Relaxed structures: Hg2SeTe

In Hg2SeTe at 3 GPa, every Hg atom was replaced by Zn or Cd. Each began in the structure of Hg2SeTe, and the atoms and the lattice relaxed at 3 GPa within its symmetry.

Zn2SeTe (R3m), at 3 GPa, relaxed in PBEsol (VASP):
{"group": "R3m", "cell": {"a": 4.078, "c": 19.98}, "sites": [["Se", "3a", 0, 0, 0.8742], ["Te", "3a", 0, 0, 0.376], ["Zn", "3a", 0, 0, 0.5054], ["Zn", "3a", 0, 0, 0.9944]]}

Cd2SeTe (R3m), at 3 GPa, relaxed in PBEsol (VASP) (doubtful):
{"group": "R3m", "cell": {"a": 4.366, "c": 21.398}, "sites": [["Cd", "3a", 0, 0, 0.5054], ["Cd", "3a", 0, 0, 0.9945], ["Se", "3a", 0, 0, 0.8736], ["Te", "3a", 0, 0, 0.3765]]}
